Orthorhombic TiNiP from first principles

The starting structure is Materials Project mp-1102188.

Method
VASP relaxed the atoms and the lattice in PBE, with PBE PAW potentials (P, Ti_pv, Ni_pv), a 520 eV cutoff, Gaussian smearing of 0.1 eV and 5×8×4 k-points along the computed cell's own vectors. The spins are collinear and spin–orbit coupling is left out, so no moment has an orbital part. An atom's moment is the part within a sphere round it, so the atoms' moments needn't add up to the cell's.

Computing times, on virtual CPUs of a shared Intel Xeon server
Method | k-points | Work | Runs | Total CPU time
PBE (VASP) | 5×8×4 | 1 cell of 12 atoms, relaxed | 5 | 4.1 h
A total includes any relaxation, mostly from another method's geometry, and further runs for band edges, spin states, other properties or references, whose cells and meshes can differ.

The PBE formation energy is against the pure elements, each relaxed by the same method, and has no fitted corrections. In a test on known compounds, such values lay typically 0.05 eV per atom from measured enthalpies, and over 0.18 in one case of ten. It doesn't show whether the crystal is stable against other compounds.

Structure
The crystal is orthorhombic, Pnma (No. 62), with a = 6.059 Å, b = 3.568 Å, c = 6.929 Å. These and the sites are of the conventional cell, and the computed one has 12 atoms.

Element | Site | Position | Spin moment in PBE (μB)
P | 4c | 0.2689, 1/4, 0.1237 | 0.00
Ti | 4c | 0.0260, 1/4, 0.8255 | 0.00
Ni | 4c | 0.1471, 1/4, 0.4368 | 0.00

Results
Net spin moment of the 12-atom cell: PBE gives 0.00 μB
Formation energy: PBE gives −1.076 eV/atom
Volume: PBE gives 12.48 Å³ per atom

In PBE the state given has no atom with a moment of 0.1 μB or more, and no gap or one of under 0.1 eV. Its spins started with sizes of 1.5 μB on Ni. The crystal was first relaxed from a start with parallel spins, and two other patterns of signs were then tried at that geometry. Both ended with much the same moments as the first. An order that wasn't tried may lie lower. The relaxation kept the symmetry of the atoms and their starting spins. Any distortions of under 0.02 Å were then averaged out.